Relaxed structures: Sc4AsS3

In Sc4AsS3, a fraction x of the Sc atoms was replaced by Al. Every composition used one cell of 8 atoms with 4 of these sites, and the atoms and the lattice relaxed.

Sc4AsS3 (I4/mmm), relaxed in SCAN+rVV10 (VASP):
{"group": "I4/mmm", "cell": {"a": 5.271, "c": 10.541}, "sites": [["As", "2a", 0, 0, 0], ["S", "2b", 0, 0, 0.5], ["S", "4d", 0, 0.5, 0.25], ["Sc", "4c", 0, 0.5, 0], ["Sc", "4e", 0, 0, 0.2497]]}

Sc4AsS3 (I4/mmm), relaxed in HSE06 (our DFT code):
{"group": "I4/mmm", "cell": {"a": 5.259, "c": 10.528}, "sites": [["As", "2a", 0, 0, 0], ["S", "2b", 0, 0, 0.5], ["S", "4d", 0, 0.5, 0.25], ["Sc", "4c", 0, 0.5, 0], ["Sc", "4e", 0, 0, 0.2512]]}

Sc4AsS3 (I4/mmm), relaxed in HSE12 (our DFT code):
{"group": "I4/mmm", "cell": {"a": 5.254, "c": 10.517}, "sites": [["As", "2a", 0, 0, 0], ["S", "2b", 0, 0, 0.5], ["S", "4d", 0, 0.5, 0.25], ["Sc", "4c", 0, 0.5, 0], ["Sc", "4e", 0, 0, 0.2508]]}

Sc4AsS3 (I4/mmm), relaxed in LDA (CP2K):
{"group": "I4/mmm", "cell": {"a": 5.166, "c": 10.319}, "sites": [["As", "2a", 0, 0, 0], ["S", "2b", 0, 0, 0.5], ["S", "4d", 0, 0.5, 0.25], ["Sc", "4c", 0, 0.5, 0], ["Sc", "4e", 0, 0, 0.2529]]}

Sc3AlAsS3 (Immm), relaxed in PBEsol (our DFT code):
{"group": "Immm", "cell": {"a": 5.155, "b": 5.247, "c": 10.524}, "sites": [["Al", "2b", 0, 0.5, 0.5], ["As", "2a", 0, 0, 0], ["S", "2c", 0, 0, 0.5], ["S", "4j", 0, 0.5, 0.2553], ["Sc", "2d", 0, 0.5, 0], ["Sc", "4i", 0, 0, 0.2542]]}

Sc3AlAsS3 (Immm), relaxed in HSE06 (our DFT code):
{"group": "Immm", "cell": {"a": 5.191, "b": 5.3, "c": 10.63}, "sites": [["Al", "2b", 0, 0.5, 0.5], ["As", "2a", 0, 0, 0], ["S", "2c", 0, 0, 0.5], ["S", "4j", 0, 0.5, 0.2534], ["Sc", "2d", 0, 0.5, 0], ["Sc", "4i", 0, 0, 0.2537]]}

Sc3AlAsS3 (Immm), relaxed in LDA (CP2K):
{"group": "Immm", "cell": {"a": 5.106, "b": 5.197, "c": 10.417}, "sites": [["Al", "2b", 0, 0.5, 0.5], ["As", "2a", 0, 0, 0], ["S", "2c", 0, 0, 0.5], ["S", "4j", 0, 0.5, 0.2548], ["Sc", "2d", 0, 0.5, 0], ["Sc", "4i", 0, 0, 0.2544]]}

Sc2Al2AsS3 (Imm2), relaxed in PBEsol (our DFT code):
{"group": "Imm2", "cell": {"a": 5.134, "b": 5.26, "c": 10.459}, "sites": [["Al", "2a", 0, 0, 0.2478], ["Al", "2b", 0, 0.5, 0.4997], ["As", "2a", 0, 0, 0.0047], ["S", "2a", 0, 0, 0.4927], ["S", "2b", 0, 0.5, 0.2571], ["S", "2b", 0, 0.5, 0.7496], ["Sc", "2a", 0, 0, 0.7443], ["Sc", "2b", 0, 0.5, 0.0042]]}

Sc2Al2AsS3 (Imm2), relaxed in SCAN+rVV10 (VASP):
{"group": "Imm2", "cell": {"a": 5.178, "b": 5.307, "c": 10.599}, "sites": [["Al", "2a", 0, 0, 0.2446], ["Al", "2b", 0, 0.5, 0.4955], ["As", "2a", 0, 0, 0.0053], ["S", "2a", 0, 0, 0.4961], ["S", "2b", 0, 0.5, 0.2563], ["S", "2b", 0, 0.5, 0.7517], ["Sc", "2a", 0, 0, 0.747], ["Sc", "2b", 0, 0.5, 0.0034]]}

Sc2Al2AsS3 (Imm2), relaxed in r2SCAN+rVV10 (our DFT code):
{"group": "Imm2", "cell": {"a": 5.168, "b": 5.302, "c": 10.558}, "sites": [["Al", "2a", 0, 0, 0.246], ["Al", "2b", 0, 0.5, 0.4971], ["As", "2a", 0, 0, 0.0054], ["S", "2a", 0, 0, 0.4942], ["S", "2b", 0, 0.5, 0.257], ["S", "2b", 0, 0.5, 0.7506], ["Sc", "2a", 0, 0, 0.7458], ["Sc", "2b", 0, 0.5, 0.004]]}

Sc2Al2AsS3 (Imm2), relaxed in HSE06 (our DFT code):
{"group": "Imm2", "cell": {"a": 5.179, "b": 5.321, "c": 10.655}, "sites": [["Al", "2a", 0, 0, 0.2437], ["Al", "2b", 0, 0.5, 0.498], ["As", "2a", 0, 0, 0.0029], ["S", "2a", 0, 0, 0.4984], ["S", "2b", 0, 0.5, 0.2542], ["S", "2b", 0, 0.5, 0.7532], ["Sc", "2a", 0, 0, 0.7462], ["Sc", "2b", 0, 0.5, 0.0034]]}

Sc2Al2AsS3 (Imm2), relaxed in HSE12 (our DFT code):
{"group": "Imm2", "cell": {"a": 5.183, "b": 5.324, "c": 10.678}, "sites": [["Al", "2a", 0, 0, 0.2424], ["Al", "2b", 0, 0.5, 0.4976], ["As", "2a", 0, 0, 0.0025], ["S", "2a", 0, 0, 0.5004], ["S", "2b", 0, 0.5, 0.2534], ["S", "2b", 0, 0.5, 0.7539], ["Sc", "2a", 0, 0, 0.7469], ["Sc", "2b", 0, 0.5, 0.0028]]}

Sc2Al2AsS3 (Imm2), relaxed in LDA (CP2K):
{"group": "Imm2", "cell": {"a": 5.089, "b": 5.217, "c": 10.358}, "sites": [["Al", "2a", 0, 0, 0.2476], ["Al", "2b", 0, 0.5, 0.4993], ["As", "2a", 0, 0, 0.0047], ["S", "2a", 0, 0, 0.4932], ["S", "2b", 0, 0.5, 0.2567], ["S", "2b", 0, 0.5, 0.7498], ["Sc", "2a", 0, 0, 0.7443], ["Sc", "2b", 0, 0.5, 0.0043]]}

ScAl3AsS3 (Immm), unstable to distortion according to a learned potential, relaxed in PBEsol (our DFT code):
{"group": "Immm", "cell": {"a": 5.147, "b": 5.286, "c": 10.316}, "sites": [["Al", "2b", 0, 0.5, 0.5], ["Al", "4i", 0, 0, 0.2499], ["As", "2a", 0, 0, 0], ["S", "2c", 0, 0, 0.5], ["S", "4j", 0, 0.5, 0.2544], ["Sc", "2d", 0, 0.5, 0]]}

ScAl3AsS3 (Immm), unstable to distortion according to a learned potential, relaxed in HSE06 (our DFT code):
{"group": "Immm", "cell": {"a": 5.178, "b": 5.362, "c": 10.419}, "sites": [["Al", "2b", 0, 0.5, 0.5], ["Al", "4i", 0, 0, 0.2486], ["As", "2a", 0, 0, 0], ["S", "2c", 0, 0, 0.5], ["S", "4j", 0, 0.5, 0.2523], ["Sc", "2d", 0, 0.5, 0]]}

ScAl3AsS3 (Immm), unstable to distortion according to a learned potential, relaxed in LDA (CP2K):
{"group": "Immm", "cell": {"a": 5.105, "b": 5.25, "c": 10.247}, "sites": [["Al", "2b", 0, 0.5, 0.5], ["Al", "4i", 0, 0, 0.2496], ["As", "2a", 0, 0, 0], ["S", "2c", 0, 0, 0.5], ["S", "4j", 0, 0.5, 0.2538], ["Sc", "2d", 0, 0.5, 0]]}

Al4AsS3 (I4/mmm), relaxed in PBEsol (our DFT code):
{"group": "I4/mmm", "cell": {"a": 5.152, "c": 10.271}, "sites": [["Al", "4c", 0, 0.5, 0], ["Al", "4e", 0, 0, 0.2511], ["As", "2a", 0, 0, 0], ["S", "2b", 0, 0, 0.5], ["S", "4d", 0, 0.5, 0.25]]}

Al4AsS3 (I4/mmm), relaxed in SCAN+rVV10 (VASP):
{"group": "I4/mmm", "cell": {"a": 5.161, "c": 10.296}, "sites": [["Al", "4c", 0, 0.5, 0], ["Al", "4e", 0, 0, 0.2503], ["As", "2a", 0, 0, 0], ["S", "2b", 0, 0, 0.5], ["S", "4d", 0, 0.5, 0.25]]}

Al4AsS3 (I4/mmm), relaxed in r2SCAN+rVV10 (our DFT code):
{"group": "I4/mmm", "cell": {"a": 5.164, "c": 10.31}, "sites": [["Al", "4c", 0, 0.5, 0], ["Al", "4e", 0, 0, 0.2501], ["As", "2a", 0, 0, 0], ["S", "2b", 0, 0, 0.5], ["S", "4d", 0, 0.5, 0.25]]}

Al4AsS3 (I4/mmm), relaxed in HSE06 (our DFT code):
{"group": "I4/mmm", "cell": {"a": 5.167, "c": 10.309}, "sites": [["Al", "4c", 0, 0.5, 0], ["Al", "4e", 0, 0, 0.2506], ["As", "2a", 0, 0, 0], ["S", "2b", 0, 0, 0.5], ["S", "4d", 0, 0.5, 0.25]]}

Al4AsS3 (I4/mmm), relaxed in HSE12 (our DFT code):
{"group": "I4/mmm", "cell": {"a": 5.161, "c": 10.3}, "sites": [["Al", "4c", 0, 0.5, 0], ["Al", "4e", 0, 0, 0.2505], ["As", "2a", 0, 0, 0], ["S", "2b", 0, 0, 0.5], ["S", "4d", 0, 0.5, 0.25]]}

Al4AsS3 (I4/mmm), relaxed in LDA (CP2K):
{"group": "I4/mmm", "cell": {"a": 5.111, "c": 10.207}, "sites": [["Al", "4c", 0, 0.5, 0], ["Al", "4e", 0, 0, 0.2506], ["As", "2a", 0, 0, 0], ["S", "2b", 0, 0, 0.5], ["S", "4d", 0, 0.5, 0.25]]}
